CoSbS3 (R-3)

CoSbS3 was built from MnSbS3 (R-3; itself made from MnPSe3 by substitution) by replacing Mn by Co.

How was it computed?
The DFT code relaxed the cell in rVV10, with the DFT code's soft PAW datasets, plane waves to 420 eV, Gaussian smearing of 0.1 eV. That geometry also served for the hybrid HSE06. A copy was also relaxed with r2SCAN+rVV10.

Computing times, on virtual CPUs of a shared Intel Xeon (Granite Rapids) server
Method | k-points | One run
rVV10 | 6×6×6 | 96 s on 1 CPU
r2SCAN+rVV10 | 6×6×6 | 92 s on 1 CPU
HSE06 | 3×3×3 | 4.3 min on 1 CPU
One run is the wall time to compute the 10-atom cell from scratch, at fixed geometry with those k-points, plus any analysis of its bands, orbitals and charges, which differs between methods.

The HSE06 k-mesh misses a band edge, which was reached by a step of 0.54 eV along the rVV10 bands. The properties listed below are for a state with no moment on Co. The formation energy's elemental references include the S8 molecule. The geometry comes from the rVV10 functional, which tends to make lattice constants too large, by up to about 3%.

What does the calculation predict?
Method | Band gap (eV) | Formation energy (eV/atom) | Volume per atom (Å³)
rVV10 | 0.16 | −0.389 | 20.93
HSE06 | 0.85 | n/a | n/a
r2SCAN+rVV10 | 0.32 | −0.404 | 20.46

Where are the atoms?
The crystal is trigonal (R-3). Its primitive cell in extended XYZ format, in Å:
10
Lattice="0 3.4868 -6.625 3.0197 -1.7434 -6.625 -3.0197 -1.7434 -6.625" pbc="T T T"
S 2.368 -0.004 -8.617
S -1.188 -2.049 -8.617
S -1.18 2.053 -8.617
S -2.368 0.004 -11.258
S 1.188 2.049 -11.258
S 1.18 -2.053 -11.258
Co 0 0 -16.554
Co 0 0 -3.321
Sb 0 0 -12.225
Sb 0 0 -7.65

Co has 6 S at 2.28 Å; Sb has 3 S at 2.56 Å.